Sc4TaTiCo6 (I4/mmm)

Sc4TaTiCo6 was built from Sc2ZrCo3 (P4/mmm) by replacing 50% of the Zr by Ta in an ordered pattern, then replacing Zr by Ti.

How was it computed?
r2SCAN: meta-GGA DFT, gave the structure
PBEsol: plane-wave DFT, relaxed for itself
SevenNet-0: machine-learned potential, relaxed for itself

Computing times, on virtual CPUs of a shared AMD EPYC server
Method | k-points | One run
r2SCAN | 8×8×8 | 1.8 min on 2 CPUs
PBEsol | 8×8×8 | 2.4 min on 1 CPU
r2SCAN (second run) | 8×8×8 | 2.4 min on 4 CPUs
SevenNet-0 | n/a | under 1 s on 1 CPU
PBEsol+DMFT (w2dynamics) | 8×8×8 | not given
One run is the wall time to compute the 12-atom cell from scratch, at fixed geometry with those k-points, plus any analysis of its bands, orbitals and charges, which differs between methods. DMFT's k-points and times are for primitive cells, which can have fewer atoms, and one run covers its bands and all the iterations of its loop.

r2SCAN tends to overstate a metal's moments. The density of states is a broadened average over interpolated bands, and can be 20% or more from the value at the Fermi level itself. The spins were started parallel, and another order may lie lower.

What does the calculation predict?
Property | Method and value
Formation energy (eV/atom) | PBEsol gives −0.354, SevenNet-0 gives −0.407
Spin moment per atom (μB) | PBEsol gives 0.21
Volume per atom (Å³) | PBEsol gives 14.25, SevenNet-0 gives 14.80
Bulk modulus (GPa) | PBEsol gives 137, SevenNet-0 gives 138
Density of states within 0.4 eV of E_F (states/eV per atom) | PBEsol gives 0.76
Shear modulus (GPa) | PBEsol gives 59, SevenNet-0 gives 29

The hybrid HSE12s in a DFT program has no result, as its electronic state failed the program's own checks. Dynamical mean-field theory (PBEsol+DMFT in w2dynamics; U = 7.3 eV and J = 0.88 eV on Co d; U = 3.7 eV and J = 0.57 eV on Ti d) describes the paramagnet at 600 K. Such results depend on U and J. The paramagnet is a Fermi liquid. It has a mass enhancement of 1.6 and no large unscreened d moment.

What is known of its stability?
At 0 K, SevenNet-0 finds no imaginary vibration in a supercell of 48 atoms.

Where are the atoms?
data_Sc4TaTiCo6
_symmetry_space_group_name_H-M 'I4/mmm'
_symmetry_Int_Tables_number 139
_cell_length_a 4.369
_cell_length_b 4.369
_cell_length_c 18.842
_cell_angle_alpha 90
_cell_angle_beta 90
_cell_angle_gamma 90
loop_
_atom_site_label
_atom_site_fract_x
_atom_site_fract_y
_atom_site_fract_z
Sc1 0 0 0.167
Sc2 0 0 0.3343
Co1 0 0.5 0.25
Co2 0 0.5 0.0741
Ta1 0 0 0
Ti1 0 0 0.5